Magnetic moments of HoCr3Mn4O12 (Im-3)

The starting structure is that of TmMn4Cu3O12 (Im-3), with Tm replaced by Ho, and Cu replaced by Cr.

VASP relaxed the atoms and the lattice in PBE+U, with PBE PAW potentials (O, Cr_pv, Mn_pv, Ho_3), a 520 eV cutoff, Gaussian smearing of 0.05 eV, U = 3.7 eV on Cr d, U = 3.9 eV on Mn d and 4×4×4 k-points along the computed cell's own vectors. r2SCAN was run once at that geometry, with no U, from the same starting spins. Its potential for Cr has the 3p shell in the core. The spins are collinear and spin–orbit coupling is left out, so no moment has an orbital part. An atom's moment is the part within a sphere round it, so the atoms' moments needn't add up to the cell's. In a test, such moments on V to Ni lay typically 0.2 to 0.4 μB from measured ordered moments. In a test, a search of spin orders like the one below ended with antiparallel spins for three in four known antiferromagnets, and with parallel ones for seven in eight ferromagnets.

Computing times, on virtual CPUs of a shared Intel Xeon server
Method | k-points | Work | Runs | Total CPU time
PBE+U (VASP) | 4×4×4 | 1 cell of 20 atoms, relaxed | 5 | 1.9 h
r2SCAN (VASP) | 4×4×4 | 1 cell of 20 atoms, fixed geometry | 1 | 14 min
A total includes any relaxation, mostly from another method's geometry, and further runs for band edges, spin states, other properties or references, whose cells and meshes can differ.

The 4f electrons of Ho are frozen in the core, as in Ho³⁺, so no computed moment includes theirs. By Hund's rules the free ion has 10 μB, from spin and orbit together, and a crystal's field can lower that. In a metal, r2SCAN tends to overstate moments. The PBE+U formation energy is against the pure elements, each relaxed by the same method but with no U on Cr or Mn. It includes the fitted corrections of Wang et al. (2021) that the Materials Project uses: −0.687 eV for each O, −1.999 eV for each Cr and −1.668 eV for each Mn. In a test on known compounds, such values lay typically 0.05 eV per atom from measured enthalpies, and over 0.18 in one case of ten. It doesn't show whether the crystal is stable against other compounds.

Net spin moment of the 20-atom cell, without the 4f electrons of Ho: PBE+U gives 25.00 μB, r2SCAN gives 25.00 μB
Formation energy: PBE+U gives −2.193 eV/atom
Volume: PBE+U gives 10.48 Å³ per atom

In PBE+U the state given has parallel spins, and no gap or one of under 0.1 eV. Its spins started with sizes of 4 μB on Cr and 5 μB on Mn. The crystal was first relaxed from a start with parallel spins, and two other patterns of signs were then tried at that geometry. The first state is the one given. The nearest other had antiparallel spins that don't cancel, with a net moment of 4.19 μB for this cell, and lay 72 meV per atom of Cr or Mn above it. An order that wasn't tried may lie lower. The relaxation kept the symmetry of the atoms and their starting spins. Any distortions of under 0.02 Å were then averaged out.

The crystal is cubic (Im-3). Its 20-atom cell in JSON:
{"lattice_angstrom": [[-3.7424, 3.7424, 3.7424], [3.7424, -3.7424, 3.7424], [3.7424, 3.7424, -3.7424]], "species": ["O", "O", "O", "O", "O", "O", "O", "O", "O", "O", "O", "O", "Cr", "Cr", "Cr", "Mn", "Mn", "Mn", "Mn", "Ho"], "fractional": [[0.2979, 0.4758, 0.1779], [0.1779, 0.7021, 0.88], [0.2979, 0.12, 0.8221], [0.8221, 0.7021, 0.5242], [0.7021, 0.5242, 0.8221], [0.7021, 0.88, 0.1779], [0.8221, 0.2979, 0.12], [0.1779, 0.2979, 0.4758], [0.5242, 0.8221, 0.7021], [0.88, 0.1779, 0.7021], [0.4758, 0.1779, 0.2979], [0.12, 0.8221, 0.2979], [0.0, 0.5, 0.5], [0.5, 0.0, 0.5], [0.5, 0.5, 0.0], [0.0, 0.5, 0.0], [0.0, 0.0, 0.5], [0.5, 0.5, 0.5], [0.5, 0.0, 0.0], [0.0, 0.0, 0.0]]}

Spin moments in μB, without the 4f electrons of Ho, in the same order of atoms:
PBE+U: −0.10 −0.10 −0.10 −0.10 −0.10 −0.10 −0.10 −0.10 −0.10 −0.10 −0.10 −0.10 3.47 3.47 3.47 3.73 3.73 3.73 3.73 0.05
r2SCAN: −0.02 −0.02 −0.02 −0.02 −0.02 −0.02 −0.02 −0.02 −0.02 −0.02 −0.02 −0.02 3.44 3.44 3.44 3.52 3.52 3.52 3.52 0.05